Computed properties of RhPd4 (R-3m)

The starting structure is a calculated one from the Alexandria database (agm003297764).

How was it computed?
We optimised the atoms and lattice with plane-wave r2SCAN in our DFT code, keeping the symmetry. We then ran the hybrid HSE06 (our DFT code) on the result. For comparison we relaxed it with PBEsol (our DFT code) and the machine-learned potential PET-OMat-S.

Computing times, on virtual CPUs of a shared AMD EPYC server
Method | k-points | One run
r2SCAN (our DFT code) | 15×15×15 | 2.2 min on 1 CPU
r2SCAN (VASP) | 15×15×15 | not given
PBEsol (our DFT code) | 15×15×15 | 1.7 min on 1 CPU
r2SCAN+rVV10 (our DFT code) | 15×15×15 | 88 s on 1 CPU
HSE06 (our DFT code) | 14×14×14 | 52 s on 16 CPUs
PET-OMat-S | n/a | under 1 s on 1 CPU
One run is the wall time to compute the 5-atom cell from scratch, at fixed geometry with those k-points, plus any analysis of its bands, orbitals and charges, which differs between methods.

HSE06 tends to make a metal's bands too wide and its moments too large, so a GGA is often nearer to measurement. The density of states is a broadened average over interpolated bands, and can be 20% or more from the value at the Fermi level itself.

What does the calculation predict?
Property | Method and value
Formation energy (eV/atom) | r2SCAN gives 0.039, PBEsol gives 0.036, PET-OMat-S gives 0.026
Volume per atom (Å³) | r2SCAN gives 14.66, PBEsol gives 14.33, PET-OMat-S gives 15.04
Bulk modulus (GPa) | PBEsol gives 221, PET-OMat-S gives 168
Density of states at E_F (states/eV per atom) | r2SCAN gives 1.86, HSE06 gives 1.12, PBEsol gives 1.93
Shear modulus (GPa) | PBEsol gives 72, PET-OMat-S gives 52
Debye temperature from elasticity (K) | PBEsol gives 335, PET-OMat-S gives 287
Highest phonon at Γ (cm⁻¹) | PBEsol gives 237, PET-OMat-S gives 212

It has no band gap in r2SCAN, and the states at the Fermi level are mainly Pd d and Rh d. It has none in HSE06 either.

What is known of its stability?
At 0 K, PBEsol finds no imaginary vibration at the zone centre. In r2SCAN it is unstable against its elements.

Where are the atoms?
data_RhPd4
_symmetry_space_group_name_H-M 'R-3m'
_symmetry_Int_Tables_number 166
_cell_length_a 2.754
_cell_length_b 2.754
_cell_length_c 33.495
_cell_angle_alpha 90
_cell_angle_beta 90
_cell_angle_gamma 120
loop_
_atom_site_label
_atom_site_fract_x
_atom_site_fract_y
_atom_site_fract_z
Rh1 0 0 0
Pd1 0 0 0.2006
Pd2 0 0 0.3985